Relaxed structures: BiCuSeO

Hydrostatic pressure was applied to BiCuSeO. The atoms and the lattice relaxed at each pressure.

BiCuSeO (P4/nmm), relaxed in PBEsol (VASP):
{"group": "P4/nmm", "origin": 2, "cell": {"a": 3.898, "c": 8.894}, "sites": [["Bi", "2c", 0.25, 0.25, 0.6421], ["Cu", "2a", 0.25, 0.75, 0], ["O", "2b", 0.25, 0.75, 0.5], ["Se", "2c", 0.25, 0.25, 0.1733]]}

BiCuSeO (P4/nmm), relaxed in LDA+SOC (our DFT code):
{"group": "P4/nmm", "origin": 2, "cell": {"a": 3.863, "c": 8.848}, "sites": [["Bi", "2c", 0.25, 0.25, 0.6422], ["Cu", "2a", 0.25, 0.75, 0], ["O", "2b", 0.25, 0.75, 0.5], ["Se", "2c", 0.25, 0.25, 0.1706]]}

BiCuSeO (P4/nmm), relaxed in r2SCAN (our DFT code):
{"group": "P4/nmm", "origin": 2, "cell": {"a": 3.917, "c": 9.031}, "sites": [["Bi", "2c", 0.25, 0.25, 0.6389], ["Cu", "2a", 0.25, 0.75, 0], ["O", "2b", 0.25, 0.75, 0.5], ["Se", "2c", 0.25, 0.25, 0.1725]]}

BiCuSeO (P4/nmm), at 3 GPa, relaxed in PBEsol (VASP):
{"group": "P4/nmm", "origin": 2, "cell": {"a": 3.872, "c": 8.732}, "sites": [["Bi", "2c", 0.25, 0.25, 0.6445], ["Cu", "2a", 0.25, 0.75, 0], ["O", "2b", 0.25, 0.75, 0.5], ["Se", "2c", 0.25, 0.25, 0.175]]}

BiCuSeO (P4/nmm), at 3 GPa, relaxed in LDA+SOC (our DFT code):
{"group": "P4/nmm", "origin": 2, "cell": {"a": 3.836, "c": 8.693}, "sites": [["Bi", "2c", 0.25, 0.25, 0.6446], ["Cu", "2a", 0.25, 0.75, 0], ["O", "2b", 0.25, 0.75, 0.5], ["Se", "2c", 0.25, 0.25, 0.1727]]}

BiCuSeO (P4/nmm), at 3 GPa, relaxed in r2SCAN (our DFT code):
{"group": "P4/nmm", "origin": 2, "cell": {"a": 3.886, "c": 8.878}, "sites": [["Bi", "2c", 0.25, 0.25, 0.6412], ["Cu", "2a", 0.25, 0.75, 0], ["O", "2b", 0.25, 0.75, 0.5], ["Se", "2c", 0.25, 0.25, 0.1741]]}

BiCuSeO (P4/nmm), at 6 GPa, relaxed in PBEsol (VASP):
{"group": "P4/nmm", "origin": 2, "cell": {"a": 3.85, "c": 8.588}, "sites": [["Bi", "2c", 0.25, 0.25, 0.6466], ["Cu", "2a", 0.25, 0.75, 0], ["O", "2b", 0.25, 0.75, 0.5], ["Se", "2c", 0.25, 0.25, 0.1765]]}

BiCuSeO (P4/nmm), at 6 GPa, relaxed in LDA+SOC (our DFT code):
{"group": "P4/nmm", "origin": 2, "cell": {"a": 3.815, "c": 8.556}, "sites": [["Bi", "2c", 0.25, 0.25, 0.6466], ["Cu", "2a", 0.25, 0.75, 0], ["O", "2b", 0.25, 0.75, 0.5], ["Se", "2c", 0.25, 0.25, 0.1744]]}

BiCuSeO (P4/nmm), at 6 GPa, relaxed in r2SCAN (our DFT code):
{"group": "P4/nmm", "origin": 2, "cell": {"a": 3.861, "c": 8.743}, "sites": [["Bi", "2c", 0.25, 0.25, 0.6432], ["Cu", "2a", 0.25, 0.75, 0], ["O", "2b", 0.25, 0.75, 0.5], ["Se", "2c", 0.25, 0.25, 0.1753]]}

BiCuSeO (P4/nmm), at 12 GPa, relaxed in PBEsol (VASP):
{"group": "P4/nmm", "origin": 2, "cell": {"a": 3.816, "c": 8.341}, "sites": [["Bi", "2c", 0.25, 0.25, 0.65], ["Cu", "2a", 0.25, 0.75, 0], ["O", "2b", 0.25, 0.75, 0.5], ["Se", "2c", 0.25, 0.25, 0.1789]]}

BiCuSeO (P4/nmm), at 12 GPa, relaxed in LDA+SOC (our DFT code):
{"group": "P4/nmm", "origin": 2, "cell": {"a": 3.782, "c": 8.316}, "sites": [["Bi", "2c", 0.25, 0.25, 0.65], ["Cu", "2a", 0.25, 0.75, 0], ["O", "2b", 0.25, 0.75, 0.5], ["Se", "2c", 0.25, 0.25, 0.177]]}

BiCuSeO (P4/nmm), at 12 GPa, relaxed in r2SCAN (our DFT code):
{"group": "P4/nmm", "origin": 2, "cell": {"a": 3.822, "c": 8.51}, "sites": [["Bi", "2c", 0.25, 0.25, 0.6465], ["Cu", "2a", 0.25, 0.75, 0], ["O", "2b", 0.25, 0.75, 0.5], ["Se", "2c", 0.25, 0.25, 0.1774]]}
